Computed properties of MgCdZrGeO6 (R3)

MgCdZrGeO6 was built from Zn2SnGeO6 (R3; itself made from ZnSnO3 by substitution) by replacing Zn by Mg, then replacing 50% of the Mg by Cd in an ordered pattern, then replacing Sn by Zr.

How was it computed?
VASP relaxed the cell in r2SCAN, with PBE PAW potentials (O, Mg, Ge_d, Zr_sv, Cd), a 520 eV cutoff, Gaussian smearing of 0.02 eV. That geometry also served for the hybrid PBE0@PBE (GPAW).

Computing times, on virtual CPUs of a shared server
Method | k-points | One run
r2SCAN (VASP) | 6×6×6 | not given
r2SCAN (GPAW) | 6×6×6 | 6.5 min on 8 CPUs
PBE0@PBE (GPAW) | 3×3×3 | 2 min on 2 CPUs
One run is the wall time to compute the 10-atom cell from scratch, at fixed geometry with those k-points, plus any analysis of its bands, orbitals and charges, which differs between methods.

Where are the atoms?
The crystal is trigonal (R3). Its primitive cell in JSON:
{"lattice_angstrom": [[2.6226, -1.5141, -4.6943], [-2.6226, -1.5141, -4.6943], [0.0, 3.0283, -4.6943]], "species": ["O", "O", "O", "O", "O", "O", "Cd", "Mg", "Ge", "Zr"], "fractional": [[0.8265, 0.2303, 0.6402], [0.6402, 0.8265, 0.2303], [0.2303, 0.6402, 0.8265], [0.1275, 0.7191, 0.3881], [0.7191, 0.3881, 0.1275], [0.3881, 0.1275, 0.7191], [0.2678, 0.2678, 0.2678], [0.7962, 0.7962, 0.7962], [0.4955, 0.4955, 0.4955], [0.0061, 0.0061, 0.0061]]}

What is known of its stability?
At 0 K, the machine-learned potential SevenNet-0 finds no imaginary vibration in a supercell of 80 atoms.

What does the calculation predict?
Method | Band gap (eV) | Formation energy (eV/atom) | Volume per atom (Å³) | Harmonic-mean electron mass (m_e)
r2SCAN | 3.74 | −2.525 | 11.18 | 0.381
PBE0@PBE | 5.51 | n/a | n/a | n/a

In r2SCAN the gap is nearly direct; the valence edge is mainly O p; the conduction edge is mainly Cd s and O s. TASK in the program GPAW has no result, as it didn't converge within the allowed steps.